Relaxed structures: Co3Pt2Ni3

In Co3Pt2Ni3, every Ni atom was replaced by Cu or Pd. Each began in the structure of Co3Pt2Ni3, and the atoms and the lattice relaxed within its symmetry.

Co3Pt2Ni3 (P4mm), spin-polarized, relaxed in PBEsol (VASP):
{"group": "P4mm", "cell": {"a": 3.599, "c": 7.214}, "sites": [["Co", "1b", 0.5, 0.5, 0.0046], ["Co", "2c", 0, 0.5, 0.2489], ["Ni", "1b", 0.5, 0.5, 0.4958], ["Ni", "2c", 0, 0.5, 0.7511], ["Pt", "1a", 0, 0, 0.0003], ["Pt", "1a", 0, 0, 0.4993]]}

Co3Pt2Pd3 (P4mm), held on the lattice of Co3Pt2Ni3, spin-polarized, relaxed in PBEsol (VASP):
{"group": "P4mm", "cell": {"a": 3.6, "c": 7.216}, "sites": [["Co", "1b", 0.5, 0.5, 0.0225], ["Co", "2c", 0, 0.5, 0.2414], ["Pd", "1b", 0.5, 0.5, 0.4825], ["Pd", "2c", 0, 0.5, 0.7568], ["Pt", "1a", 0, 0, 0.0169], ["Pt", "1a", 0, 0, 0.4816]]}
